Cubic LiAu2F4 from first principles

This crystal was modelled from LiAg2F4 (Fd-3m) by replacing Ag by Au.

Method
VASP relaxed the cell in r2SCAN, with PBE PAW potentials (Li_sv, F, Au), a 520 eV cutoff, Gaussian smearing of 0.1 eV. A copy was also relaxed with PBEsol (Quantum ESPRESSO) and the machine-learned potential SevenNet-l3i5.

Computing times, on virtual CPUs of a shared Intel Xeon server
Method | k-points | One run
r2SCAN (VASP) | 6×6×6 | not given
PBEsol (Quantum ESPRESSO) | 6×6×6 | 2.1 min on 6 CPUs
r2SCAN+D3(BJ) (GPAW) | 6×6×6 | not given
HSE06 (VASP) | 4×4×4 | not given
SevenNet-l3i5 | n/a | under 1 s on 1 CPU
One run is the wall time to compute the 14-atom cell from scratch, at fixed geometry with those k-points, plus any analysis of its bands, orbitals and charges, which differs between methods.

A machine-learned potential finds that this structure, once disturbed, distorts and gains at least 257 meV per atom. The density of states is a broadened average over interpolated bands, and can be 20% or more from the value at the Fermi level itself.

Properties
Property | Method and value
Formation energy (eV/atom) | r2SCAN gives −1.235, PBEsol gives −1.030, SevenNet-l3i5 gives −1.247
Volume per atom (Å³) | r2SCAN gives 14.10, PBEsol gives 14.02, SevenNet-l3i5 gives 15.76
Density of states within 0.4 eV of E_F (states/eV per atom) | r2SCAN gives 1.37, PBEsol gives 1.35

It has no band gap in r2SCAN, and the states at the Fermi level are mainly Au d and F p.

Stability
At 0 K, SevenNet-l3i5 finds it unstable, with imaginary vibration at the zone centre (down to 154i cm⁻¹).

Structure
The crystal is cubic, Fd-3m (No. 227, origin choice 1), with a = 9.243 Å. Its sites are Li 8b (0, 0, 1/2); F 32e (0.116, 0.116, 0.384); Au 16c (0.125, 0.125, 0.125).